Ni2CuAl4 (Amm2)

The starting structure is a calculated one from the Alexandria database (agm005516913).

Method
We optimised the atoms and lattice with plane-wave r2SCAN in our DFT code, keeping the symmetry. We then ran the hybrid HSE06 (our DFT code) on the result. For comparison we relaxed it with PBEsol (our DFT code) and the machine-learned potential PET-OMat-S.

Computing times, on virtual CPUs of a shared Intel Xeon server
Method | k-points | One run
r2SCAN (our DFT code) | 14×14×14 | 2.2 min on 8 CPUs
r2SCAN (VASP) | 14×14×14 | not given
PBEsol (our DFT code) | 14×14×14 | 2.9 min on 2 CPUs
r2SCAN+rVV10 (our DFT code) | 14×14×14 | 4.3 min on 2 CPUs
MS1 (VASP) | 14×14×14 | not given
HSE06 (our DFT code) | 13×13×13 | 5.2 min on 16 CPUs
PET-OMat-S | n/a | under 1 s on 1 CPU
One run is the wall time to compute the 7-atom cell from scratch, at fixed geometry with those k-points, plus any analysis of its bands, orbitals and charges, which differs between methods.

The properties listed below are for a state with no moment on Ni. HSE06 tends to make a metal's bands too wide and its moments too large, so a GGA is often nearer to measurement. The density of states is a broadened average over interpolated bands, and can be 20% or more from the value at the Fermi level itself.

Structure
data_Ni2CuAl4
_symmetry_space_group_name_H-M 'Amm2'
_symmetry_Int_Tables_number 38
_cell_length_a 2.952
_cell_length_b 2.749
_cell_length_c 22.611
_cell_angle_alpha 90
_cell_angle_beta 90
_cell_angle_gamma 90
loop_
_atom_site_label
_atom_site_fract_x
_atom_site_fract_y
_atom_site_fract_z
Al1 0.5 0 0.5807
Al2 0.5 0 0.1869
Al3 0.5 0 0.4407
Al4 0.5 0 0.3144
Ni1 0 0 0.7497
Ni2 0 0 0.8787
Cu1 0 0 0.0119

Properties
Method | Formation energy (eV/atom) | Volume per atom (Å³) | Density of states at E_F (states/eV per atom) | Highest phonon at Γ (cm⁻¹)
r2SCAN | −0.428 | 13.11 | 0.33 | n/a
HSE06 | n/a | n/a | 0.25 | n/a
PBEsol | −0.426 | 13.06 | 0.37 | 349
PET-OMat-S | −0.422 | 13.36 | n/a | 335

It has no band gap in r2SCAN. It has none in HSE06 either. The force field EAM has no result, as it relaxes the parent to another structure.

Stability
At 0 K, PBEsol finds it unstable against strain.